Relaxed structures: HgZn5Se3Te3

In HgZn5Se3Te3, one Te atom in 9 (site 2 of 3) was replaced by Cl, I or Bi. All runs used one cell of 36 atoms, in which the atoms and the lattice relaxed.

HgZn5Se3Te3 (Cm), relaxed in r2SCAN:
{"group": "Cm", "cell": {"a": 15.62, "b": 4.213, "c": 10.096, "beta": 105.69}, "sites": [["Hg", "2a", 0.4424, 0, 0.8788], ["Se", "2a", 0.0971, 0.5, 0.082], ["Se", "2a", 0.4331, 0.5, 0.7141], ["Se", "2a", 0.4896, 0.5, 0.3431], ["Te", "2a", 0.1521, 0.5, 0.684], ["Te", "2a", 0.2667, 0, 0.4028], ["Te", "2a", 0.3146, 0, 0.0235], ["Zn", "2a", 0.0523, 0, 0.5955], ["Zn", "2a", 0.1084, 0, 0.22], ["Zn", "2a", 0.2116, 0.5, 0.9569], ["Zn", "2a", 0.2822, 0.5, 0.5622], ["Zn", "2a", 0.3999, 0, 0.2873]]}

HgZn5Se3Te3 (Cm), relaxed in PBEsol:
{"group": "Cm", "cell": {"a": 15.506, "b": 4.184, "c": 10.016, "beta": 105.67}, "sites": [["Hg", "2a", 0.4432, 0, 0.8787], ["Se", "2a", 0.0968, 0.5, 0.082], ["Se", "2a", 0.4332, 0.5, 0.7145], ["Se", "2a", 0.4893, 0.5, 0.3428], ["Te", "2a", 0.152, 0.5, 0.6844], ["Te", "2a", 0.2665, 0, 0.4027], ["Te", "2a", 0.3147, 0, 0.0231], ["Zn", "2a", 0.0523, 0, 0.5952], ["Zn", "2a", 0.1084, 0, 0.22], ["Zn", "2a", 0.2118, 0.5, 0.9572], ["Zn", "2a", 0.2819, 0.5, 0.5624], ["Zn", "2a", 0.3998, 0, 0.287]]}

HgZn5Se3Te3 (Cm), relaxed in r2SCAN+D3(BJ)-ATM:
{"group": "Cm", "cell": {"a": 15.553, "b": 4.193, "c": 10.054, "beta": 105.73}, "sites": [["Hg", "2a", 0.4421, 0, 0.8787], ["Se", "2a", 0.0969, 0.5, 0.082], ["Se", "2a", 0.4334, 0.5, 0.7139], ["Se", "2a", 0.4897, 0.5, 0.343], ["Te", "2a", 0.1523, 0.5, 0.6841], ["Te", "2a", 0.2667, 0, 0.4026], ["Te", "2a", 0.3145, 0, 0.0238], ["Zn", "2a", 0.0524, 0, 0.5953], ["Zn", "2a", 0.1084, 0, 0.2198], ["Zn", "2a", 0.2114, 0.5, 0.957], ["Zn", "2a", 0.2821, 0.5, 0.5623], ["Zn", "2a", 0.4001, 0, 0.2876]]}

HgZn5Se3Te3 (Cm), relaxed in HSE06:
{"group": "Cm", "cell": {"a": 15.696, "b": 4.235, "c": 10.128, "beta": 105.63}, "sites": [["Hg", "2a", 0.4438, 0, 0.8794], ["Se", "2a", 0.097, 0.5, 0.0812], ["Se", "2a", 0.4329, 0.5, 0.7167], ["Se", "2a", 0.4891, 0.5, 0.3431], ["Te", "2a", 0.1516, 0.5, 0.6835], ["Te", "2a", 0.2666, 0, 0.4027], ["Te", "2a", 0.3152, 0, 0.0221], ["Zn", "2a", 0.0516, 0, 0.5961], ["Zn", "2a", 0.1082, 0, 0.22], ["Zn", "2a", 0.2122, 0.5, 0.9566], ["Zn", "2a", 0.2822, 0.5, 0.5624], ["Zn", "2a", 0.3996, 0, 0.2862]]}

Cl substituting for Te (site 2 of 3) in HgZn5Se3Te3 (Cm), 1 in 9, relaxed in r2SCAN:
36
Lattice="-7.8254 -6.3087 -0.0637 -7.8254 6.3087 -0.0637 2.6767 0 -9.7319" pbc="T T T"
Zn -8.593 0 -9.41
Zn -0.753 -2.121 -9.332
Zn -0.753 2.121 -9.332
Hg -4.494 0 -8.783
Hg -4.575 -4.143 -8.514
Hg -4.575 4.143 -8.514
Se -4.887 -1.97 -6.984
Se -12.707 0 -7.036
Se -4.887 1.97 -6.984
Te -8.408 -4.236 -6.716
Te -8.428 0 -6.749
Te -8.408 4.236 -6.716
Zn -7.092 -2.088 -5.882
Zn -7.092 2.088 -5.882
Zn 0.778 0 -5.775
Zn -10.784 0 -5.551
Zn -2.968 -2.089 -5.539
Zn -2.968 2.089 -5.539
Cl -3.248 0 -4.11
Te -10.906 -2.154 -4.006
Te -10.906 2.154 -4.006
Se -6.721 -2.106 -3.439
Se -14.543 0 -3.444
Se -6.721 2.106 -3.439
Zn -5.538 0 -2.917
Zn -5.477 -4.194 -2.817
Zn -5.477 4.194 -2.817
Zn -8.919 -2.094 -2.244
Zn -8.919 2.094 -2.244
Zn -0.841 0 -1.856
Se -9.111 -4.18 -0.863
Se -9.139 0 -0.905
Se -9.111 4.18 -0.863
Te -4.743 0 -0.411
Te -12.684 -2.103 -0.323
Te -12.684 2.103 -0.323

Cl substituting for Te (site 2 of 3) in HgZn5Se3Te3 (Cm), 1 in 9, relaxed in PBEsol:
36
Lattice="-7.7613 -6.2661 -0.0705 -7.7613 6.2661 -0.0705 2.6457 0 -9.6498" pbc="T T T"
Zn -0.76 -2.112 -9.251
Zn -8.539 0 -9.337
Zn -0.76 2.112 -9.251
Hg -4.473 0 -8.72
Hg -4.577 -4.116 -8.46
Hg -4.577 4.116 -8.46
Se -12.598 0 -7.005
Se -4.845 -1.96 -6.943
Se -4.845 1.96 -6.943
Te -8.337 -4.207 -6.669
Te -8.357 0 -6.702
Te -8.337 4.207 -6.669
Zn -7.036 -2.076 -5.84
Zn -7.036 2.076 -5.84
Zn 0.775 0 -5.727
Zn -2.943 -2.07 -5.49
Zn -10.693 0 -5.516
Zn -2.943 2.07 -5.49
Cl -3.208 0 -4.068
Te -10.817 -2.136 -3.98
Te -10.817 2.136 -3.98
Se -6.66 -2.092 -3.415
Se -14.427 0 -3.431
Se -6.66 2.092 -3.415
Zn -5.473 0 -2.9
Zn -5.437 -4.17 -2.793
Zn -5.437 4.17 -2.793
Zn -8.845 -2.073 -2.233
Zn -8.845 2.073 -2.233
Zn -0.887 0 -1.88
Se -9.033 -4.144 -0.861
Se -9.063 0 -0.901
Se -9.033 4.144 -0.861
Te -4.698 0 -0.405
Te -12.594 -2.088 -0.32
Te -12.594 2.088 -0.32

Cl substituting for Te (site 2 of 3) in HgZn5Se3Te3 (Cm), 1 in 9, relaxed in r2SCAN+D3(BJ)-ATM:
36
Lattice="-7.7855 -6.2779 -0.056 -7.7855 6.2779 -0.056 2.6723 0 -9.6849" pbc="T T T"
Zn -8.545 0 -9.352
Zn -0.735 -2.119 -9.285
Zn -0.735 2.119 -9.285
Hg -4.456 0 -8.746
Hg -4.55 -4.109 -8.464
Hg -4.55 4.109 -8.464
Se -12.637 0 -7
Se -4.852 -1.95 -6.933
Se -4.852 1.95 -6.933
Te -8.356 -4.213 -6.676
Te -8.38 0 -6.706
Te -8.356 4.213 -6.676
Zn -7.049 -2.077 -5.843
Zn 0.783 0 -5.751
Zn -7.049 2.077 -5.843
Zn -2.937 -2.076 -5.498
Zn -10.724 0 -5.516
Zn -2.937 2.076 -5.498
Cl -3.18 0 -4.053
Te -10.852 -2.141 -3.972
Te -10.852 2.141 -3.972
Se -6.681 -2.092 -3.412
Se -14.481 0 -3.419
Se -6.681 2.092 -3.412
Zn -5.492 0 -2.896
Zn -5.456 -4.178 -2.8
Zn -5.456 4.178 -2.8
Zn -8.871 -2.079 -2.224
Zn -8.871 2.079 -2.224
Zn -0.885 0 -1.887
Se -9.062 -4.158 -0.856
Se -9.097 0 -0.891
Se -9.062 4.158 -0.856
Te -4.704 0 -0.405
Te -12.629 -2.092 -0.308
Te -12.629 2.092 -0.308

Cl substituting for Te (site 2 of 3) in HgZn5Se3Te3 (Cm), 1 in 9, relaxed in HSE06:
36
Lattice="-7.8859 -6.3463 -0.0645 -7.8859 6.3463 -0.0645 2.6967 0 -9.7739" pbc="T T T"
Zn -8.648 0 -9.453
Zn -0.769 -2.113 -9.373
Zn -0.769 2.113 -9.373
Hg -4.589 0 -8.764
Hg -4.622 -4.214 -8.585
Hg -4.622 4.214 -8.585
Se -4.931 -2.051 -7.056
Se -12.797 0 -7.071
Se -4.931 2.051 -7.056
Te -8.475 0 -6.771
Te -8.484 -4.264 -6.742
Te -8.484 4.264 -6.742
Zn -7.132 -2.115 -5.916
Zn -7.132 2.115 -5.916
Zn 0.788 0 -5.81
Zn -3.014 -2.116 -5.581
Zn -10.855 0 -5.58
Zn -3.014 2.116 -5.581
Cl -3.355 0 -4.175
Te -10.978 -2.164 -4.026
Te -10.978 2.164 -4.026
Se -6.764 -2.12 -3.45
Se -14.627 0 -3.46
Se -6.764 2.12 -3.45
Zn -5.567 0 -2.913
Zn -5.488 -4.213 -2.82
Zn -5.488 4.213 -2.82
Zn -8.979 -2.104 -2.243
Zn -8.979 2.104 -2.243
Zn -0.795 0 -1.832
Se -9.181 -4.207 -0.855
Se -9.201 0 -0.908
Se -9.181 4.207 -0.855
Te -4.833 0 -0.377
Te -12.783 -2.119 -0.306
Te -12.783 2.119 -0.306

I substituting for Te (site 2 of 3) in HgZn5Se3Te3 (Cm), 1 in 9, relaxed in r2SCAN:
36
Lattice="-7.837 -6.3471 -0.0416 -7.837 6.3471 -0.0416 2.7079 0 -9.7725" pbc="T T T"
Zn -0.725 -2.136 -9.392
Zn -8.58 0 -9.42
Zn -0.725 2.136 -9.392
Hg -4.595 0 -8.724
Hg -4.575 -4.2 -8.568
Hg -4.575 4.2 -8.568
Se -4.85 -2.056 -6.989
Se -12.684 0 -7.033
Se -4.85 2.056 -6.989
Te -8.34 -4.235 -6.752
Te -8.34 4.235 -6.752
Te -8.374 0 -6.745
Zn -7.042 -2.101 -5.864
Zn -7.042 2.101 -5.864
Zn 0.81 0 -5.807
Zn -2.881 -2.277 -5.641
Zn -10.746 0 -5.551
Zn -2.881 2.277 -5.641
Te -10.928 -2.117 -3.987
I -3.062 0 -3.964
Te -10.928 2.117 -3.987
Se -6.748 -2.129 -3.404
Se -14.567 0 -3.429
Se -6.748 2.129 -3.404
Zn -5.497 -4.229 -2.812
Zn -5.497 4.229 -2.812
Zn -5.701 0 -2.728
Zn -8.952 -2.118 -2.221
Zn -8.952 2.118 -2.221
Zn -0.951 0 -1.991
Se -9.122 -4.216 -0.856
Se -9.174 0 -0.914
Se -9.122 4.216 -0.856
Te -12.71 -2.113 -0.291
Te -4.81 0 -0.276
Te -12.71 2.113 -0.291

I substituting for Te (site 2 of 3) in HgZn5Se3Te3 (Cm), 1 in 9, relaxed in PBEsol:
36
Lattice="-7.7737 -6.303 -0.0476 -7.7737 6.303 -0.0476 2.6782 0 -9.6889" pbc="T T T"
Zn -0.73 -2.125 -9.313
Zn -8.522 0 -9.348
Zn -0.73 2.125 -9.313
Hg -4.567 0 -8.66
Hg -4.566 -4.172 -8.501
Hg -4.566 4.172 -8.501
Se -12.582 0 -6.992
Se -4.813 -2.037 -6.948
Se -4.813 2.037 -6.948
Te -8.271 -4.207 -6.706
Te -8.308 0 -6.697
Te -8.271 4.207 -6.706
Zn -6.992 -2.087 -5.82
Zn 0.799 0 -5.756
Zn -6.992 2.087 -5.82
Zn -2.859 -2.255 -5.592
Zn -2.859 2.255 -5.592
Zn -10.657 0 -5.512
Te -10.843 -2.101 -3.958
Te -10.843 2.101 -3.958
I -3.041 0 -3.939
Se -6.689 -2.115 -3.382
Se -14.452 0 -3.411
Se -6.689 2.115 -3.382
Zn -5.458 -4.202 -2.787
Zn -5.458 4.202 -2.787
Zn -5.635 0 -2.717
Zn -8.878 -2.1 -2.208
Zn -8.878 2.1 -2.208
Zn -0.969 0 -1.99
Se -9.043 -4.183 -0.853
Se -9.094 0 -0.908
Se -9.043 4.183 -0.853
Te -12.617 -2.097 -0.29
Te -4.769 0 -0.272
Te -12.617 2.097 -0.29

I substituting for Te (site 2 of 3) in HgZn5Se3Te3 (Cm), 1 in 9, relaxed in r2SCAN+D3(BJ)-ATM:
36
Lattice="-7.8011 -6.3184 -0.0334 -7.8011 6.3184 -0.0334 2.7056 0 -9.7302" pbc="T T T"
Zn -8.526 0 -9.368
Zn -0.707 -2.129 -9.347
Zn -0.707 2.129 -9.347
Hg -4.545 0 -8.679
Hg -4.536 -4.18 -8.52
Hg -4.536 4.18 -8.52
Se -4.831 -2.04 -6.955
Se -12.628 0 -6.988
Se -4.831 2.04 -6.955
Te -8.3 -4.216 -6.712
Te -8.338 0 -6.706
Te -8.3 4.216 -6.712
Zn -7.012 -2.09 -5.828
Zn 0.807 0 -5.778
Zn -7.012 2.09 -5.828
Zn -2.867 -2.262 -5.613
Zn -2.867 2.262 -5.613
Zn -10.696 0 -5.515
Te -10.874 -2.109 -3.956
Te -10.874 2.109 -3.956
I -3.044 0 -3.94
Se -6.714 -2.12 -3.382
Se -14.5 0 -3.397
Se -6.714 2.12 -3.382
Zn -5.47 -4.211 -2.798
Zn -5.47 4.211 -2.798
Zn -5.664 0 -2.72
Zn -8.906 -2.108 -2.197
Zn -8.906 2.108 -2.197
Zn -0.948 0 -1.98
Se -9.123 0 -0.893
Se -9.076 -4.196 -0.841
Se -9.076 4.196 -0.841
Te -12.649 -2.103 -0.28
Te -4.781 0 -0.275
Te -12.649 2.103 -0.28

I substituting for Te (site 2 of 3) in HgZn5Se3Te3 (Cm), 1 in 9, relaxed in HSE06:
36
Lattice="-7.8886 -6.3861 -0.0206 -7.8886 6.3861 -0.0206 2.7522 0 -9.8176" pbc="T T T"
Zn -0.705 -2.144 -9.426
Zn -8.591 0 -9.438
Zn -0.705 2.144 -9.426
Hg -4.578 0 -8.685
Hg -4.576 -4.26 -8.615
Hg -4.576 4.26 -8.615
Se -4.885 -2.1 -7.05
Se -4.885 2.1 -7.05
Se -12.768 0 -7.043
Te -8.396 -4.26 -6.747
Te -8.427 0 -6.743
Te -8.396 4.26 -6.747
Zn -7.074 -2.111 -5.878
Zn -7.074 2.111 -5.878
Zn 0.828 0 -5.835
Zn -2.912 -2.289 -5.67
Zn -2.912 2.289 -5.67
Zn -10.821 0 -5.556
Te -10.98 -2.13 -3.98
I -3.09 0 -3.977
Te -10.98 2.13 -3.98
Se -6.78 -2.139 -3.398
Se -14.644 0 -3.399
Se -6.78 2.139 -3.398
Zn -5.497 -4.253 -2.806
Zn -5.497 4.253 -2.806
Zn -5.713 0 -2.726
Zn -8.997 -2.127 -2.178
Zn -8.997 2.127 -2.178
Zn -0.936 0 -1.985
Se -9.186 -4.247 -0.826
Se -9.195 0 -0.848
Se -9.186 4.247 -0.826
Te -12.784 -2.125 -0.249
Te -4.869 0 -0.244
Te -12.784 2.125 -0.249

Bi substituting for Te (site 2 of 3) in HgZn5Se3Te3 (Cm), 1 in 9, relaxed in r2SCAN:
36
Lattice="-7.8677 -6.2251 -0.0201 -7.8677 6.2251 -0.0201 2.7456 0 -9.8106" pbc="T T T"
Zn -0.696 -2.054 -9.412
Zn -8.564 0 -9.412
Zn -0.696 2.054 -9.412
Hg -4.538 -4.158 -8.658
Hg -4.538 4.158 -8.658
Hg -4.537 0 -8.619
Se -4.874 -2.093 -7.007
Se -12.693 0 -7.004
Se -4.874 2.093 -7.007
Te -8.37 -4.152 -6.779
Te -8.37 4.152 -6.779
Te -8.402 0 -6.739
Zn -7.056 -2.076 -5.837
Zn 0.839 0 -5.829
Zn -7.056 2.076 -5.837
Zn -2.873 -2.028 -5.636
Zn -2.873 2.028 -5.636
Zn -10.754 0 -5.529
Te -10.951 -2.139 -3.968
Te -10.951 2.139 -3.968
Bi -3.099 0 -3.892
Se -6.814 -2.091 -3.384
Se -14.601 0 -3.416
Se -6.814 2.091 -3.384
Zn -5.534 0 -2.854
Zn -5.502 -4.139 -2.832
Zn -5.502 4.139 -2.832
Zn -8.982 -2.09 -2.156
Zn -1.084 0 -2.172
Zn -8.982 2.09 -2.156
Se -9.154 -4.155 -0.785
Se -9.173 0 -0.805
Se -9.154 4.155 -0.785
Te -12.759 -2.079 -0.276
Te -4.934 0 -0.256
Te -12.759 2.079 -0.276

Bi substituting for Te (site 2 of 3) in HgZn5Se3Te3 (Cm), 1 in 9, relaxed in PBEsol:
36
Lattice="-7.8141 -6.175 -0.0236 -7.8141 6.175 -0.0236 2.7224 0 -9.7357" pbc="T T T"
Zn -0.696 -2.035 -9.349
Zn -8.512 0 -9.347
Zn -0.696 2.035 -9.349
Hg -4.52 -4.124 -8.591
Hg -4.528 0 -8.557
Hg -4.52 4.124 -8.591
Se -4.843 -2.076 -6.957
Se -12.606 0 -6.957
Se -4.843 2.076 -6.957
Te -8.313 -4.119 -6.741
Te -8.349 0 -6.697
Te -8.313 4.119 -6.741
Zn -7.013 -2.059 -5.795
Zn 0.83 0 -5.785
Zn -7.013 2.059 -5.795
Zn -2.849 -2.003 -5.6
Zn -2.849 2.003 -5.6
Zn -10.679 0 -5.486
Te -10.875 -2.13 -3.944
Bi -3.081 0 -3.851
Te -10.875 2.13 -3.944
Se -6.771 -2.075 -3.36
Se -14.498 0 -3.397
Se -6.771 2.075 -3.36
Zn -5.46 -4.104 -2.811
Zn -5.51 0 -2.831
Zn -5.46 4.104 -2.811
Zn -1.064 0 -2.153
Zn -8.927 -2.076 -2.145
Zn -8.927 2.076 -2.145
Se -9.084 -4.124 -0.781
Se -9.106 0 -0.802
Se -9.084 4.124 -0.781
Te -12.675 -2.063 -0.277
Te -4.909 0 -0.257
Te -12.675 2.063 -0.277

Bi substituting for Te (site 2 of 3) in HgZn5Se3Te3 (Cm), 1 in 9, relaxed in r2SCAN+D3(BJ)-ATM:
36
Lattice="-7.8355 -6.1912 -0.0183 -7.8355 6.1912 -0.0183 2.7364 0 -9.77" pbc="T T T"
Zn -0.688 -2.04 -9.375
Zn -8.524 0 -9.37
Zn -0.688 2.04 -9.375
Hg -4.51 -4.137 -8.617
Hg -4.518 0 -8.584
Hg -4.51 4.137 -8.617
Se -4.857 -2.081 -6.974
Se -12.642 0 -6.965
Se -4.857 2.081 -6.974
Te -8.338 -4.13 -6.754
Te -8.338 4.13 -6.754
Te -8.371 0 -6.711
Zn -7.03 -2.065 -5.81
Zn 0.833 0 -5.804
Zn -7.03 2.065 -5.81
Zn -2.86 -2.011 -5.615
Zn -2.86 2.011 -5.615
Zn -10.709 0 -5.498
Te -10.905 -2.132 -3.948
Bi -3.084 0 -3.866
Te -10.905 2.132 -3.948
Se -6.789 -2.08 -3.369
Se -14.542 0 -3.398
Se -6.789 2.08 -3.369
Zn -5.478 -4.116 -2.822
Zn -5.516 0 -2.847
Zn -5.478 4.116 -2.822
Zn -1.073 0 -2.157
Zn -8.947 -2.081 -2.145
Zn -8.947 2.081 -2.145
Se -9.11 -4.134 -0.776
Se -9.134 0 -0.8
Se -9.11 4.134 -0.776
Te -12.705 -2.068 -0.275
Te -4.916 0 -0.26
Te -12.705 2.068 -0.275

Bi substituting for Te (site 2 of 3) in HgZn5Se3Te3 (Cm), 1 in 9, relaxed in HSE06:
36
Lattice="-7.9014 -6.2785 -0.0219 -7.9014 6.2785 -0.0219 2.7551 0 -9.825" pbc="T T T"
Zn -0.712 -2.074 -9.424
Zn -8.62 0 -9.422
Zn -0.712 2.074 -9.424
Hg -4.589 -4.188 -8.673
Hg -4.598 0 -8.657
Hg -4.589 4.188 -8.673
Se -12.741 0 -7.05
Se -4.884 -2.102 -7.048
Se -4.884 2.102 -7.048
Te -8.393 -4.187 -6.782
Te -8.393 4.187 -6.782
Te -8.431 0 -6.741
Zn -7.073 -2.09 -5.853
Zn -7.073 2.09 -5.853
Zn 0.856 0 -5.843
Zn -2.881 -2.057 -5.651
Zn -2.881 2.057 -5.651
Zn -10.805 0 -5.542
Te -11 -2.156 -3.979
Te -11 2.156 -3.979
Bi -3.114 0 -3.901
Se -6.83 -2.108 -3.386
Se -14.65 0 -3.421
Se -6.83 2.108 -3.386
Zn -5.522 -4.174 -2.824
Zn -5.555 0 -2.841
Zn -5.522 4.174 -2.824
Zn -9.018 -2.11 -2.166
Zn -1.078 0 -2.179
Zn -9.018 2.11 -2.166
Se -9.197 -4.192 -0.789
Se -9.224 0 -0.81
Se -9.197 4.192 -0.789
Te -12.828 -2.097 -0.257
Te -12.828 2.097 -0.257
Te -4.963 0 -0.232
